Ga7AlS8 (P3m1)

Ga7AlS8 was derived from Ga7AlSe8 (P3m1; itself made from GaSe by substitution) by replacing Se by S.

How was it computed?
r2SCAN+D3(BJ): meta-GGA DFT (our DFT code), gave the structure
HSE06+D3(BJ): hybrid DFT (our DFT code), relaxed for itself
rVV10: plane-wave DFT (our DFT code), relaxed for itself

Computing times, on virtual CPUs of a shared AMD EPYC server
Method | k-points | One run
r2SCAN+D3(BJ) (our DFT code) | 9×9×1 | 70 s on 1 CPU
rVV10 (our DFT code) | 9×9×1 | 45 s on 1 CPU
rSCAN (VASP) | 9×9×1 | not given
DD-RSH-CAM (our DFT code) | 5×5×1 | 64 s on 2 CPUs
HSE06+D3(BJ) (our DFT code) | 4×4×1 | 61 s on 2 CPUs
One run is the wall time to compute the 16-atom cell from scratch, at fixed geometry with those k-points, plus any analysis of its bands, orbitals and charges, which differs between methods. One run of DD-RSH-CAM (our DFT code) leaves out the run for its permittivity. Semilocal runs correct the energies, forces and stresses of HSE06+D3(BJ) (our DFT code) for a coarse k-mesh, and a single run's time leaves them out.

The formation energy's elemental references include the S8 molecule. HSE06+D3(BJ) (our DFT code): In tests on layered crystals, this functional made a layer's own lattice about 1% too small, and put the layers about 3% too close. The HSE06+D3(BJ) k-mesh is coarse, which can put its gap about 0.05 eV off.

Where are the atoms?
The crystal is trigonal (P3m1). Its primitive cell in POSCAR format:
Ga7AlS8
1.0
3.5758 0 0
-1.7879 3.0967 0
0 0 31.1332
Al Ga S
1 7 8
Direct
0.3333 0.6667 0.2104
0 0 0.5405
0.6667 0.3333 0.7116
0 0 0.0397
0.3333 0.6667 0.2905
0.6667 0.3333 0.7898
0 0 0.9615
0 0 0.4623
0 0 0.6774
0.6667 0.3333 0.9272
0.6667 0.3333 0.0741
0 0 0.3252
0 0 0.1774
0.3333 0.6667 0.575
0 0 0.8243
0.3333 0.6667 0.4281

What is known of its stability?
At 0 K, rVV10 finds no imaginary vibration at the zone centre.

What does the calculation predict?
Property | r2SCAN+D3(BJ) | HSE06+D3(BJ) | rVV10
Band gap (eV) | 1.72 | 2.00 | 1.21
Formation energy (eV/atom) | −0.869 | −0.873 | −0.788
Volume per atom (Å³) | 21.55 | 20.84 | 22.36
Bulk modulus (GPa) | 36 | n/a | 36
Harmonic-mean electron mass (m_e) | 0.671 | 0.645 | n/a

In r2SCAN+D3(BJ) the valence edge is mainly S p. VdW-DF2 in the program VASP disagrees on the harmonic-mean electron mass, giving 0.193 m_e. The hybrid DD-RSH-CAM in our DFT code disagrees on the band gap, giving 2.53 eV.